Relaxed structures: TaCoNi2

In TaCoNi2, every Co atom was replaced by Fe, Ir or Pt. Each began in the structure of TaCoNi2, and the atoms and the lattice relaxed within its symmetry.

TaCoNi2 (P4/mmm), relaxed in PBEsol (our DFT code):
{"group": "P4/mmm", "cell": {"a": 3.555, "c": 3.723}, "sites": [["Co", "1c", 0.5, 0.5, 0], ["Ni", "2e", 0, 0.5, 0.5], ["Ta", "1a", 0, 0, 0]]}

TaCoNi2 (P4/mmm), relaxed in AM05 (VASP):
{"group": "P4/mmm", "cell": {"a": 3.547, "c": 3.722}, "sites": [["Co", "1c", 0.5, 0.5, 0], ["Ni", "2e", 0, 0.5, 0.5], ["Ta", "1a", 0, 0, 0]]}

TaCoNi2 (P4/mmm), relaxed in r2SCAN+rVV10 (our DFT code):
{"group": "P4/mmm", "cell": {"a": 3.555, "c": 3.722}, "sites": [["Co", "1c", 0.5, 0.5, 0], ["Ni", "2e", 0, 0.5, 0.5], ["Ta", "1a", 0, 0, 0]]}

TaCoNi2 (P4/mmm), relaxed in OFR2 (VASP):
{"group": "P4/mmm", "cell": {"a": 3.557, "c": 3.723}, "sites": [["Co", "1c", 0.5, 0.5, 0], ["Ni", "2e", 0, 0.5, 0.5], ["Ta", "1a", 0, 0, 0]]}

TaCoNi2 (P4/mmm), relaxed in HSE06 (our DFT code):
{"group": "P4/mmm", "cell": {"a": 3.545, "c": 3.743}, "sites": [["Co", "1c", 0.5, 0.5, 0], ["Ni", "2e", 0, 0.5, 0.5], ["Ta", "1a", 0, 0, 0]]}

TaCoNi2 (P4/mmm), relaxed in HSE12s (our DFT code):
{"group": "P4/mmm", "cell": {"a": 3.53, "c": 3.729}, "sites": [["Co", "1c", 0.5, 0.5, 0], ["Ni", "2e", 0, 0.5, 0.5], ["Ta", "1a", 0, 0, 0]]}

TaCoNi2 (P4/mmm), relaxed in BLYP (SIESTA):
{"group": "P4/mmm", "cell": {"a": 3.637, "c": 3.828}, "sites": [["Co", "1c", 0.5, 0.5, 0], ["Ni", "2e", 0, 0.5, 0.5], ["Ta", "1a", 0, 0, 0]]}

TaFeNi2 (P4/mmm), spin-polarized, relaxed in AM05 (VASP):
{"group": "P4/mmm", "cell": {"a": 3.553, "c": 3.737}, "sites": [["Fe", "1c", 0.5, 0.5, 0], ["Ni", "2e", 0, 0.5, 0.5], ["Ta", "1a", 0, 0, 0]]}

TaFeNi2 (P4/mmm), spin-polarized, relaxed in r2SCAN+rVV10 (our DFT code):
{"group": "P4/mmm", "cell": {"a": 3.566, "c": 3.772}, "sites": [["Fe", "1c", 0.5, 0.5, 0], ["Ni", "2e", 0, 0.5, 0.5], ["Ta", "1a", 0, 0, 0]]}

TaFeNi2 (P4/mmm), spin-polarized, relaxed in OFR2 (VASP):
{"group": "P4/mmm", "cell": {"a": 3.556, "c": 3.768}, "sites": [["Fe", "1c", 0.5, 0.5, 0], ["Ni", "2e", 0, 0.5, 0.5], ["Ta", "1a", 0, 0, 0]]}

TaFeNi2 (P4/mmm), spin-polarized, relaxed in BLYP (SIESTA):
{"group": "P4/mmm", "cell": {"a": 3.668, "c": 3.814}, "sites": [["Fe", "1c", 0.5, 0.5, 0], ["Ni", "2e", 0, 0.5, 0.5], ["Ta", "1a", 0, 0, 0]]}

TaIrNi2 (P4/mmm), relaxed in PBEsol (our DFT code):
{"group": "P4/mmm", "cell": {"a": 3.711, "c": 3.754}, "sites": [["Ir", "1c", 0.5, 0.5, 0], ["Ni", "2e", 0, 0.5, 0.5], ["Ta", "1a", 0, 0, 0]]}

TaIrNi2 (P4/mmm), relaxed in AM05 (VASP):
{"group": "P4/mmm", "cell": {"a": 3.705, "c": 3.75}, "sites": [["Ir", "1c", 0.5, 0.5, 0], ["Ni", "2e", 0, 0.5, 0.5], ["Ta", "1a", 0, 0, 0]]}

TaIrNi2 (P4/mmm), relaxed in r2SCAN+rVV10 (our DFT code):
{"group": "P4/mmm", "cell": {"a": 3.712, "c": 3.758}, "sites": [["Ir", "1c", 0.5, 0.5, 0], ["Ni", "2e", 0, 0.5, 0.5], ["Ta", "1a", 0, 0, 0]]}

TaIrNi2 (P4/mmm), relaxed in OFR2 (VASP):
{"group": "P4/mmm", "cell": {"a": 3.715, "c": 3.759}, "sites": [["Ir", "1c", 0.5, 0.5, 0], ["Ni", "2e", 0, 0.5, 0.5], ["Ta", "1a", 0, 0, 0]]}

TaIrNi2 (P4/mmm), relaxed in HSE06 (our DFT code):
{"group": "P4/mmm", "cell": {"a": 3.707, "c": 3.776}, "sites": [["Ir", "1c", 0.5, 0.5, 0], ["Ni", "2e", 0, 0.5, 0.5], ["Ta", "1a", 0, 0, 0]]}

TaIrNi2 (P4/mmm), relaxed in HSE12s (our DFT code):
{"group": "P4/mmm", "cell": {"a": 3.703, "c": 3.753}, "sites": [["Ir", "1c", 0.5, 0.5, 0], ["Ni", "2e", 0, 0.5, 0.5], ["Ta", "1a", 0, 0, 0]]}

TaIrNi2 (P4/mmm), relaxed in BLYP (SIESTA):
{"group": "P4/mmm", "cell": {"a": 3.791, "c": 3.875}, "sites": [["Ir", "1c", 0.5, 0.5, 0], ["Ni", "2e", 0, 0.5, 0.5], ["Ta", "1a", 0, 0, 0]]}

TaPtNi2 (P4/mmm), relaxed in PBEsol (our DFT code):
{"group": "P4/mmm", "cell": {"a": 3.839, "c": 3.574}, "sites": [["Ni", "2e", 0, 0.5, 0.5], ["Pt", "1c", 0.5, 0.5, 0], ["Ta", "1a", 0, 0, 0]]}

TaPtNi2 (P4/mmm), relaxed in AM05 (VASP):
{"group": "P4/mmm", "cell": {"a": 3.83, "c": 3.573}, "sites": [["Ni", "2e", 0, 0.5, 0.5], ["Pt", "1c", 0.5, 0.5, 0], ["Ta", "1a", 0, 0, 0]]}

TaPtNi2 (P4/mmm), relaxed in r2SCAN+rVV10 (our DFT code):
{"group": "P4/mmm", "cell": {"a": 3.848, "c": 3.566}, "sites": [["Ni", "2e", 0, 0.5, 0.5], ["Pt", "1c", 0.5, 0.5, 0], ["Ta", "1a", 0, 0, 0]]}

TaPtNi2 (P4/mmm), relaxed in OFR2 (VASP):
{"group": "P4/mmm", "cell": {"a": 3.847, "c": 3.57}, "sites": [["Ni", "2e", 0, 0.5, 0.5], ["Pt", "1c", 0.5, 0.5, 0], ["Ta", "1a", 0, 0, 0]]}

TaPtNi2 (P4/mmm), relaxed in HSE06 (our DFT code):
{"group": "P4/mmm", "cell": {"a": 3.86, "c": 3.559}, "sites": [["Ni", "2e", 0, 0.5, 0.5], ["Pt", "1c", 0.5, 0.5, 0], ["Ta", "1a", 0, 0, 0]]}

TaPtNi2 (P4/mmm), relaxed in HSE12s (our DFT code):
{"group": "P4/mmm", "cell": {"a": 3.861, "c": 3.531}, "sites": [["Ni", "2e", 0, 0.5, 0.5], ["Pt", "1c", 0.5, 0.5, 0], ["Ta", "1a", 0, 0, 0]]}

TaPtNi2 (P4/mmm), relaxed in BLYP (SIESTA):
{"group": "P4/mmm", "cell": {"a": 3.935, "c": 3.675}, "sites": [["Ni", "2e", 0, 0.5, 0.5], ["Pt", "1c", 0.5, 0.5, 0], ["Ta", "1a", 0, 0, 0]]}

TaIrNi2 (P4/mmm), held on the lattice of TaCoNi2, spin-polarized, relaxed in r2SCAN (our DFT code):
{"group": "P4/mmm", "cell": {"a": 3.565, "c": 3.734}, "sites": [["Ir", "1c", 0.5, 0.5, 0], ["Ni", "2e", 0, 0.5, 0.5], ["Ta", "1a", 0, 0, 0]]}

TaIrNi2 (P4/mmm), held on the lattice of TaCoNi2, spin-polarized, relaxed in PBEsol (our DFT code):
{"group": "P4/mmm", "cell": {"a": 3.554, "c": 3.723}, "sites": [["Ir", "1c", 0.5, 0.5, 0], ["Ni", "2e", 0, 0.5, 0.5], ["Ta", "1a", 0, 0, 0]]}

TaIrNi2 (P4/mmm), held on the lattice of TaCoNi2, spin-polarized, relaxed in AM05 (VASP):
{"group": "P4/mmm", "cell": {"a": 3.547, "c": 3.722}, "sites": [["Ir", "1c", 0.5, 0.5, 0], ["Ni", "2e", 0, 0.5, 0.5], ["Ta", "1a", 0, 0, 0]]}

TaIrNi2 (P4/mmm), held on the lattice of TaCoNi2, spin-polarized, relaxed in r2SCAN+rVV10 (our DFT code):
{"group": "P4/mmm", "cell": {"a": 3.555, "c": 3.721}, "sites": [["Ir", "1c", 0.5, 0.5, 0], ["Ni", "2e", 0, 0.5, 0.5], ["Ta", "1a", 0, 0, 0]]}

TaIrNi2 (P4/mmm), held on the lattice of TaCoNi2, spin-polarized, relaxed in OFR2 (VASP):
{"group": "P4/mmm", "cell": {"a": 3.557, "c": 3.722}, "sites": [["Ir", "1c", 0.5, 0.5, 0], ["Ni", "2e", 0, 0.5, 0.5], ["Ta", "1a", 0, 0, 0]]}

TaIrNi2 (P4/mmm), held on the lattice of TaCoNi2, spin-polarized, relaxed in HSE12s (our DFT code):
{"group": "P4/mmm", "cell": {"a": 3.53, "c": 3.729}, "sites": [["Ir", "1c", 0.5, 0.5, 0], ["Ni", "2e", 0, 0.5, 0.5], ["Ta", "1a", 0, 0, 0]]}

TaIrNi2 (P4/mmm), held on the lattice of TaCoNi2, spin-polarized, relaxed in BLYP (SIESTA):
{"group": "P4/mmm", "cell": {"a": 3.637, "c": 3.828}, "sites": [["Ir", "1c", 0.5, 0.5, 0], ["Ni", "2e", 0, 0.5, 0.5], ["Ta", "1a", 0, 0, 0]]}
